Relaxed structures: HgTe

In HgTe, every Hg atom was replaced by Mg, Zn or Cd. Each began in the structure of HgTe, and the atoms and the lattice relaxed within its symmetry.

CdTe (I-4m2), unstable to distortion according to a learned potential, relaxed in PBEsol (Quantum ESPRESSO) (doubtful):
{"group": "I-4m2", "cell": {"a": 5.652, "c": 3.337}, "sites": [["Cd", "2d", 0, 0.5, 0.75], ["Te", "2a", 0, 0, 0]]}

CdTe (I-4m2), held on the lattice of HgTe, relaxed in PBEsol (Quantum ESPRESSO) (doubtful: the k-mesh, or the interpolation on it, may be too coarse):
{"group": "I-4m2", "cell": {"a": 5.886, "c": 3.079}, "sites": [["Cd", "2d", 0, 0.5, 0.75], ["Te", "2a", 0, 0, 0]]}
